Tetragonal LaMn2GeSi from first principles

The starting structure is a calculated one from the Open Quantum Materials Database.

Method
We optimised the atoms and lattice with plane-wave PBEsol in VASP, keeping the symmetry. For comparison we relaxed it with the machine-learned potential PET-OMat-S.

Computing times, on virtual CPUs of a shared AMD EPYC server
Method | k-points | One run
PBEsol (VASP) | 10×10×10 | not given
MS-PBEl (VASP) | 10×10×10 | not given
PET-OMat-S | n/a | under 1 s on 1 CPU
PBEsol+DMFT (w2dynamics) | 12×12×12 | 5.7 min on 8 CPUs
One run is the wall time to compute the 5-atom cell from scratch, at fixed geometry with those k-points, plus any analysis of its bands, orbitals and charges, which differs between methods. DMFT's k-points and times are for primitive cells, which can have fewer atoms, and one run covers its bands and all the iterations of its loop.

The formation energy's elemental references include antiferromagnetic fcc Mn. The anisotropy is the energy with the spins across an axis, as a mean over such directions, less that with them along it. Here that axis is the crystal's main axis of symmetry. It is the spin-orbit part alone, with no dipolar or shape energy, for a perfectly ordered crystal at 0 K, from the magnetic force theorem on a finer k-mesh than the one listed (in the first method, 17×17×17). In tests on 17 metals, PBEsol gave the measured sign for 16, but came within a factor of two for only 10. Bulk LaMn2GeSi was computed with parallel spins. At its relaxed geometry under PBEsol, the lower of two antiparallel starts ends within 15 meV per magnetic atom, so the true order is left open.

Structure
data_LaMn2GeSi
_symmetry_space_group_name_H-M 'I4mm'
_symmetry_Int_Tables_number 107
_cell_length_a 3.982
_cell_length_b 3.982
_cell_length_c 10.684
_cell_angle_alpha 90
_cell_angle_beta 90
_cell_angle_gamma 90
loop_
_atom_site_label
_atom_site_fract_x
_atom_site_fract_y
_atom_site_fract_z
Si1 0 0 0.3711
Mn1 0 0.5 0.2551
Ge1 0 0 0.627
La1 0 0 0.9998

Properties
Property | PBEsol | PET-OMat-S
Formation energy (eV/atom) | −0.528 | −0.527
Spin moment per atom (μB) | 0.70 | n/a
Volume per atom (Å³) | 16.94 | 17.61
Magnetocrystalline anisotropy (positive for an easy axis), in meV/atom | 0.368 | n/a

It has no band gap in PBEsol, and the states at the Fermi level are mainly Mn d. Dynamical mean-field theory (PBEsol+DMFT in w2dynamics; U = 6 eV and J = 0.76 eV on Mn d; no 4f states) describes the paramagnet at 600 K. Such results depend on U and J. The paramagnet is a bad metal, in which d electrons of Mn scatter too strongly to form quasiparticles, so it has no mass enhancement. It has unscreened d moments of up to 2.1 μB.

Stability
At 0 K, PET-OMat-S finds no imaginary vibration in a supercell of 40 atoms.